Au4InSn2 (Pbam)

The starting structure is a calculated one from the Alexandria database (agm005832831).

Method
r2SCAN: meta-GGA DFT (our DFT code), gave the structure
PBEsol: plane-wave DFT (our DFT code), relaxed for itself
MACE-MPA-0: machine-learned potential, relaxed for itself

Computing times, on virtual CPUs of a shared AMD EPYC server
Method | k-points | One run
r2SCAN (our DFT code) | 5×3×8 | 2.5 min on 1 CPU
r2SCAN (VASP) | 5×3×8 | not given
PBEsol (our DFT code) | 5×3×8 | 92 s on 1 CPU
MS-PBEl (VASP) | 5×3×8 | not given
r2SCAN+SOC (our DFT code) | 5×3×8 | 93 s on 6 CPUs
HSE06 (our DFT code) | 5×3×8 | 78 s on 12 CPUs
HSE03 (our DFT code) | 5×3×8 | 60 s on 12 CPUs
MACE-MPA-0 | n/a | under 1 s on 1 CPU
One run is the wall time to compute the 14-atom cell from scratch, at fixed geometry with those k-points, plus any analysis of its bands, orbitals and charges, which differs between methods.

The density of states is a broadened average over interpolated bands, and can be 20% or more from the value at the Fermi level itself.

Properties
Property | Method and value
Formation energy (eV/atom) | r2SCAN gives −0.099, PBEsol gives −0.107, MACE-MPA-0 gives −0.120
Volume per atom (Å³) | r2SCAN gives 22.68, PBEsol gives 22.06, MACE-MPA-0 gives 23.40
Bulk modulus (GPa) | MACE-MPA-0 gives 50
Density of states within 0.4 eV of E_F (states/eV per atom) | r2SCAN gives 0.33, PBEsol gives 0.35
Highest phonon at Γ (cm⁻¹) | PBEsol gives 166, MACE-MPA-0 gives 133

It has no band gap in r2SCAN. It has none in HSE06 or HSE03 either.

Stability
At 0 K, MACE-MPA-0 finds it unstable, with imaginary vibration in a supercell of 28 atoms (down to 29i cm⁻¹).

Structure
data_Au4InSn2
_symmetry_space_group_name_H-M 'Pbam'
_symmetry_Int_Tables_number 55
_cell_length_a 7.356
_cell_length_b 10.376
_cell_length_c 4.159
_cell_angle_alpha 90
_cell_angle_beta 90
_cell_angle_gamma 90
loop_
_atom_site_label
_atom_site_fract_x
_atom_site_fract_y
_atom_site_fract_z
In1 0 0 0
Sn1 0.3761 0.1751 0.5
Au1 0.1219 0.2636 0
Au2 0.2542 0.4324 0.5